Magnetic moments of Fe2Ge2O7 (C2/m)

The starting structure is that of Sc2Si2O7 (C2/m), with Sc replaced by Fe, and Si replaced by Ge.

VASP relaxed the atoms and the lattice in PBE+U, with PBE PAW potentials (O, Fe_pv, Ge_d), a 520 eV cutoff, Gaussian smearing of 0.05 eV, U = 5.3 eV on Fe d and 5×5×3 k-points along the computed cell's own vectors. r2SCAN was run once at that geometry, with no U, from the same starting spins. The spins are collinear and spin–orbit coupling is left out, so no moment has an orbital part. An atom's moment is the part within a sphere round it, so the atoms' moments needn't add up to the cell's. In a test, such moments on V to Ni lay typically 0.2 to 0.4 μB from measured ordered moments. In a test, a search of spin orders like the one below ended with antiparallel spins for three in four known antiferromagnets, and with parallel ones for seven in eight ferromagnets.

Computing times, on virtual CPUs of a shared Intel Xeon server
Method | k-points | Work | Runs | Total CPU time
PBE+U (VASP) | 5×5×3 | 1 cell of 22 atoms, relaxed | 8 | 3.7 h
r2SCAN (VASP) | 5×5×3 | 1 cell of 22 atoms, fixed geometry | 1 | 71 min
A total includes any relaxation, mostly from another method's geometry, and further runs for band edges, spin states, other properties or references, whose cells and meshes can differ.

The PBE+U formation energy is against the pure elements, each relaxed by the same method but with no U on Fe. It includes the fitted corrections of Wang et al. (2021) that the Materials Project uses: −0.687 eV for each O and −2.256 eV for each Fe. In a test on known compounds, such values lay typically 0.05 eV per atom from measured enthalpies, and over 0.18 in one case of ten. It doesn't show whether the crystal is stable against other compounds.

The crystal is monoclinic (C2/m). Its 22-atom cell in JSON:
{"lattice_angstrom": [[3.1453, -4.3339, -0.0102], [3.1453, 4.3339, -0.0102], [-2.0243, 0.0, 9.7022]], "species": ["O", "O", "O", "O", "O", "O", "O", "O", "O", "O", "O", "O", "O", "O", "Fe", "Fe", "Fe", "Fe", "Ge", "Ge", "Ge", "Ge"], "fractional": [[0.9382, 0.5911, 0.4009], [0.4089, 0.0618, 0.0991], [0.0618, 0.4089, 0.0991], [0.5911, 0.9382, 0.4009], [0.0, 0.0, 0.25], [0.5731, 0.5731, 0.1339], [0.4269, 0.4269, 0.3661], [0.9382, 0.5911, 0.9009], [0.4089, 0.0618, 0.5991], [0.0618, 0.4089, 0.5991], [0.5911, 0.9382, 0.9009], [0.0, 0.0, 0.75], [0.5731, 0.5731, 0.6339], [0.4269, 0.4269, 0.8661], [0.3103, 0.6897, 0.0], [0.6897, 0.3103, 0.0], [0.3103, 0.6897, 0.5], [0.6897, 0.3103, 0.5], [0.2458, 0.2458, 0.1976], [0.7542, 0.7542, 0.3024], [0.2458, 0.2458, 0.6976], [0.7542, 0.7542, 0.8024]]}

Spin moments in μB, in the same order of atoms:
PBE+U: −0.01 0.01 −0.01 0.01 0.00 0.00 0.00 0.01 −0.01 0.01 −0.01 0.00 0.00 0.00 4.30 −4.30 −4.30 4.30 0.00 0.00 0.00 0.00
r2SCAN: −0.02 0.02 −0.02 0.02 0.00 0.00 0.00 0.02 −0.02 0.02 −0.02 0.00 0.00 0.00 4.13 −4.13 −4.13 4.13 0.00 0.00 0.00 0.00

Property | Method and value
Net spin moment of the 22-atom cell | PBE+U gives 0.00 μB, r2SCAN gives 0.00 μB
Formation energy | PBE+U gives −1.888 eV/atom
Volume | PBE+U gives 12.01 Å³ per atom

In PBE+U the state given has antiparallel spins that cancel, and a gap at the computed k-points. Its spins started with sizes of 5 μB on Fe. The cell was doubled to hold this order. The crystal was first relaxed from a start with parallel spins, and two other patterns of signs were then tried at that geometry. The lower lay 58 meV per atom of Fe below the first state, so it was relaxed in its turn and is the one given. The first had parallel spins, with a net moment of 20.00 μB for this cell. An order that wasn't tried may lie lower. The relaxation kept the symmetry of the atoms and their starting spins. Any distortions of under 0.02 Å were then averaged out.